Relaxed structures: Y2NBi

Films of Y2NBi with (100) faces were cut to different thicknesses. Each has the bulk's composition, and bare surfaces. Indices refer to the conventional cell of the ordered crystal (P4/nmm). The in-plane lattice was held at the bulk's, and all atoms relaxed.

Y2NBi (P4/nmm), relaxed in r2SCAN+rVV10:
{"group": "P4/nmm", "origin": 2, "cell": {"a": 4.532, "c": 9.012}, "sites": [["Bi", "2c", 0.25, 0.25, 0.3124], ["N", "2c", 0.25, 0.25, 0.9231], ["Y", "2a", 0.25, 0.75, 0], ["Y", "2c", 0.25, 0.25, 0.6785]]}

The (100) surface of Y2NBi (P4/nmm), 4.5 Å film, relaxed in r2SCAN:
8
Lattice="4.5462 0 0 0 9.0664 0 0 0 15.2539" pbc="T T F"
Bi 0 2.868 6.155
Y 2.273 0.064 6.457
N 0 8.248 6.775
Y 0 6.082 7.04
Y 2.273 2.985 8.214
N 2.273 0.819 8.479
Y 0 9.002 8.797
Bi 2.273 6.198 9.099

The (100) surface of Y2NBi (P4/nmm), 4.5 Å film, relaxed in PBEsol:
8
Lattice="4.5077 0 0 0 8.9288 0 0 0 15.2539" pbc="T T F"
Bi 0 2.792 6.177
Y 2.254 0.041 6.464
N 0 8.13 6.776
Y 0 5.984 7.029
Y 2.254 2.945 8.225
N 2.254 0.799 8.478
Y 0 8.887 8.79
Bi 2.254 6.137 9.077

The (100) surface of Y2NBi (P4/nmm), 4.5 Å film, relaxed in r2SCAN+rVV10:
8
Lattice="4.5317 0 0 0 9.0117 0 0 0 15.2539" pbc="T T F"
Bi 0 2.844 6.161
Y 2.266 0.07 6.454
N 0 8.2 6.77
Y 0 6.037 7.027
Y 2.266 2.974 8.227
N 2.266 0.812 8.484
Y 0 8.941 8.8
Bi 2.266 6.168 9.093

The (100) surface of Y2NBi (P4/nmm), 6.8 Å film, relaxed in r2SCAN:
12
Lattice="4.5462 0 0 0 9.0664 0 0 0 17.5079" pbc="T T F"
Bi 0 2.804 6.363
Y 2.273 0.222 6.462
N 0 8.26 6.575
Y 0 6.138 6.718
Y 0 0.032 8.754
N 2.273 0.626 8.754
Y 2.273 2.913 8.754
Bi 2.273 6.138 8.754
Y 0 6.138 10.79
N 0 8.26 10.933
Y 2.273 0.222 11.046
Bi 0 2.804 11.145

The (100) surface of Y2NBi (P4/nmm), 6.8 Å film, relaxed in PBEsol:
12
Lattice="4.5077 0 0 0 8.9288 0 0 0 17.5079" pbc="T T F"
Bi 0 2.751 6.402
Y 2.254 0.191 6.476
N 0 8.153 6.571
Y 0 6.041 6.721
Y 0 0.028 8.754
N 2.254 0.612 8.754
Y 2.254 2.873 8.754
Bi 2.254 6.096 8.754
Y 0 6.041 10.787
N 0 8.153 10.936
Y 2.254 0.191 11.032
Bi 0 2.751 11.106

The (100) surface of Y2NBi (P4/nmm), 6.8 Å film, relaxed in r2SCAN+rVV10:
12
Lattice="4.5317 0 0 0 9.0117 0 0 0 17.5079" pbc="T T F"
Bi 0 2.788 6.374
Y 2.266 0.218 6.459
N 0 8.211 6.57
Y 0 6.089 6.715
Y 0 0.024 8.754
N 2.266 0.624 8.754
Y 2.266 2.905 8.754
Bi 2.266 6.12 8.754
Y 0 6.089 10.793
N 0 8.211 10.938
Y 2.266 0.218 11.048
Bi 0 2.788 11.134

The (100) surface of Y2NBi (P4/nmm), 9.0 Å film, relaxed in r2SCAN:
16
Lattice="4.5462 0 0 0 9.0664 0 0 0 19.7618" pbc="T T F"
Bi 0 2.804 6.301
Y 2.273 0.142 6.418
N 0 8.203 6.612
Y 0 6.078 6.878
Y 2.273 2.896 8.528
N 2.273 0.641 8.591
Y 0 9.053 8.734
Bi 2.273 6.198 8.921
Bi 0 2.869 10.841
Y 2.273 0.013 11.028
Y 0 6.171 11.234
N 0 8.425 11.17
Y 2.273 2.989 12.884
N 2.273 0.863 13.149
Y 0 8.924 13.344
Bi 2.273 6.262 13.461

The (100) surface of Y2NBi (P4/nmm), 9.0 Å film, relaxed in PBEsol:
16
Lattice="4.5077 0 0 0 8.9288 0 0 0 19.7618" pbc="T T F"
Bi 0 2.721 6.333
Y 2.254 0.084 6.441
N 0 8.057 6.63
Y 0 5.947 6.91
Y 2.254 2.836 8.535
N 2.254 0.607 8.597
Y 0 8.903 8.746
Bi 2.254 6.112 8.95
Bi 0 2.817 10.812
Y 2.254 0.026 11.016
Y 0 6.092 11.227
N 0 8.321 11.165
Y 2.254 2.981 12.851
N 2.254 0.872 13.132
Y 0 8.845 13.32
Bi 2.254 6.208 13.429

The (100) surface of Y2NBi (P4/nmm), 9.0 Å film, relaxed in r2SCAN+rVV10:
16
Lattice="4.5317 0 0 0 9.0117 0 0 0 19.7618" pbc="T T F"
Bi 0 2.787 6.314
Y 2.266 0.144 6.417
N 0 8.156 6.611
Y 0 6.031 6.877
Y 2.266 2.888 8.539
N 2.266 0.639 8.594
Y 0 8.996 8.737
Bi 2.266 6.17 8.924
Bi 0 2.842 10.838
Y 2.266 0.016 11.025
Y 0 6.124 11.223
N 0 8.373 11.168
Y 2.266 2.98 12.885
N 2.266 0.856 13.151
Y 0 8.867 13.345
Bi 2.266 6.224 13.448

The (100) surface of Y2NBi (P4/nmm), 11.3 Å film, relaxed in r2SCAN:
20
Lattice="4.5462 0 0 0 9.0664 0 0 0 22.0158" pbc="T T F"
Bi 0 2.839 6.315
Y 2.273 0.219 6.405
N 0 8.243 6.568
Y 0 6.118 6.797
N 2.273 0.654 8.617
Y 0 0.029 8.709
Y 2.273 2.904 8.667
Bi 2.273 6.181 8.834
Y 2.273 0.047 11.008
Bi 0 2.783 11.008
Y 0 6.172 11.008
N 0 8.38 11.008
Bi 2.273 6.181 13.182
Y 0 0.029 13.306
Y 2.273 2.904 13.349
N 2.273 0.654 13.399
Y 0 6.118 15.219
N 0 8.243 15.448
Y 2.273 0.219 15.611
Bi 0 2.839 15.701

The (100) surface of Y2NBi (P4/nmm), 11.3 Å film, relaxed in PBEsol:
20
Lattice="4.5077 0 0 0 8.9288 0 0 0 22.0158" pbc="T T F"
Y 2.254 0.183 6.437
Bi 0 2.783 6.364
N 0 8.127 6.585
Y 0 6.014 6.826
N 2.254 0.642 8.636
Y 0 0.028 8.729
Y 2.254 2.866 8.693
Bi 2.254 6.125 8.858
Y 2.254 0.043 11.008
Bi 0 2.738 11.008
Y 0 6.076 11.008
N 0 8.273 11.008
Bi 2.254 6.125 13.158
Y 0 0.028 13.287
Y 2.254 2.866 13.323
N 2.254 0.642 13.38
Y 0 6.014 15.19
N 0 8.127 15.431
Y 2.254 0.183 15.578
Bi 0 2.783 15.652

The (100) surface of Y2NBi (P4/nmm), 11.3 Å film, relaxed in r2SCAN+rVV10:
20
Lattice="4.5317 0 0 0 9.0117 0 0 0 22.0158" pbc="T T F"
Bi 0 2.823 6.333
Y 2.266 0.218 6.407
N 0 8.196 6.569
Y 0 6.07 6.801
N 2.266 0.652 8.622
Y 0 0.024 8.715
Y 2.266 2.897 8.68
Bi 2.266 6.157 8.842
Y 2.266 0.042 11.008
Bi 0 2.763 11.008
Y 0 6.119 11.008
N 0 8.327 11.008
Bi 2.266 6.157 13.174
Y 0 0.024 13.301
Y 2.266 2.897 13.336
N 2.266 0.652 13.393
Y 0 6.07 15.215
N 0 8.196 15.447
Y 2.266 0.218 15.608
Bi 0 2.823 15.683
